Computed properties of MnAu2Ag (P4/mmm)

The starting structure is a calculated one from the Alexandria database (agm003190947).

How was it computed?
r2SCAN: meta-GGA DFT (our DFT code), gave the structure
HSE06: hybrid DFT (our DFT code), relaxed for itself
PBEsol: plane-wave DFT (our DFT code), relaxed for itself

Computing times, on virtual CPUs of a shared AMD EPYC server
Method | k-points | One run
r2SCAN (our DFT code) | 11×11×5 | 36 s on 1 CPU
r2SCAN (VASP) | 11×11×5 | not given
PBEsol (our DFT code) | 11×11×5 | 24 s on 1 CPU
r2SCAN+SOC (VASP) | 11×11×5 | not given
MS2 (GPAW) | 11×11×5 | not given
HSE06 (our DFT code) | 9×9×4 | 42 s on 4 CPUs
PBEsol+DMFT (w2dynamics) | 16×16×8 | not given
One run is the wall time to compute the 4-atom cell from scratch, at fixed geometry with those k-points, plus any analysis of its bands, orbitals and charges, which differs between methods. DMFT's k-points and times are for primitive cells, which can have fewer atoms, and one run covers its bands and all the iterations of its loop.

r2SCAN tends to overstate a metal's moments. The formation energy's elemental references include antiferromagnetic fcc Mn. HSE06 tends to make a metal's bands too wide and its moments too large, so a GGA is often nearer to measurement. The density of states is a broadened average over interpolated bands, and can be 20% or more from the value at the Fermi level itself. Bulk MnAu2Ag was computed with parallel spins. At its relaxed geometry under PBEsol, the lower of two antiparallel starts ends within 15 meV per magnetic atom, so the true order is left open.

Where are the atoms?
The crystal is tetragonal, P4/mmm (No. 123), with a = 3.203 Å, c = 6.633 Å. Its sites are Mn 1a (0, 0, 0); Ag 1b (0, 0, 1/2); Au 2h (1/2, 1/2, 0.234).

What is known of its stability?
At 0 K, r2SCAN finds no imaginary vibration at the zone centre.

What does the calculation predict?
Property | Method and value
Formation energy (eV/atom) | r2SCAN gives −0.212, HSE06 gives −0.234, PBEsol gives −0.011
Spin moment per atom (μB) | r2SCAN gives 1.09, HSE06 gives 1.14, PBEsol gives 1.01
Volume per atom (Å³) | r2SCAN gives 17.01, HSE06 gives 17.37, PBEsol gives 16.26
Bulk modulus (GPa) | PBEsol gives 139
Density of states at E_F (states/eV per atom) | r2SCAN gives 0.31, HSE06 gives 0.28, PBEsol gives 0.39
Highest phonon at Γ (cm⁻¹) | r2SCAN gives 184, HSE06 gives 176, PBEsol gives 201

It has no band gap in r2SCAN. It has none in HSE06 either. All-electron AM05 in the program Elk has no result, as it failed a test of convergence. Dynamical mean-field theory (PBEsol+DMFT in w2dynamics; U = 6 eV and J = 0.76 eV on Mn d) describes the paramagnet at 600 K. Such results depend on U and J. The paramagnet is a metal whose carriers scatter strongly off the large moments of Mn, so no mass enhancement is given. It has unscreened d moments of up to 3.9 μB.